Relaxed structures from a DFT study of SiGe (F-43m) with Pb on 3.12% of the Si sites (7.3×10²⁰ cm⁻³); ordered alloy, periodic array of neutral dopants, at the undoped r2SCAN lattice

They can include metastable forms, forms that only their symmetry keeps from distorting, and reference structures, such as a clean host or a free molecule. Many lattices were held, and may come from another functional.

A doped cell (32 Ge, 1 Pb and 31 Si atoms), relaxed in r2SCAN on the undoped crystal's lattice:
64
Lattice="11.0936 0 0 0 11.0936 0 0 0 11.0936" pbc="T T T"
Ge 0.005 0.006 0.002
Ge 8.32 2.777 -0.001
Ge 2.775 8.321 0
Si 1.388 1.391 1.388
Si 6.932 1.354 1.352
Si 4.132 4.162 1.351
Si 9.743 4.164 1.352
Si 1.389 6.936 1.386
Si 6.939 6.968 1.353
Si 4.162 9.707 1.384
Si 9.71 9.713 1.384
Ge 5.426 2.652 2.647
Ge 8.449 5.673 2.647
Ge 8.321 0.002 2.773
Ge 0.002 2.778 2.775
Ge 2.775 5.546 2.773
Ge 0.02 8.342 2.772
Ge 5.55 8.321 2.773
Ge 2.759 11.079 2.772
Si 4.132 1.356 4.157
Si 9.743 1.354 4.162
Si 1.392 4.16 4.158
Pb 6.939 4.161 4.154
Si 4.13 6.967 4.161
Si 9.744 6.968 4.157
Si 1.392 9.708 4.159
Si 6.937 9.707 4.156
Ge 5.556 0.002 5.541
Ge 2.777 2.776 5.545
Ge 0.007 5.545 5.541
Ge 2.76 8.339 5.547
Ge 8.32 8.321 5.543
Ge 0.022 11.076 5.546
Ge 8.448 2.653 5.667
Ge 5.429 5.67 5.665
Si 1.39 1.389 6.933
Si 1.387 6.936 6.932
Si 4.164 9.713 6.931
Si 9.709 9.706 6.932
Si 6.94 1.358 6.964
Si 4.13 4.166 6.963
Si 9.743 4.161 6.963
Si 6.933 6.967 6.964
Ge 2.776 0.003 8.318
Ge 0.019 2.775 8.337
Ge 5.549 2.776 8.318
Ge 2.758 5.55 8.337
Ge 8.322 5.547 8.318
Ge 0.001 8.321 8.319
Ge 5.548 8.339 8.335
Ge 8.324 11.08 8.336
Si 4.161 1.388 9.704
Si 9.71 1.389 9.709
Si 1.39 4.162 9.705
Si 6.937 4.159 9.702
Si 4.163 6.935 9.708
Si 9.708 6.936 9.705
Si 1.389 9.709 9.706
Si 6.936 9.709 9.702
Ge 2.759 2.776 11.077
Ge 0.021 5.549 11.073
Ge 5.557 5.546 11.089
Ge 8.322 8.342 11.075
Ge 5.549 11.076 11.072
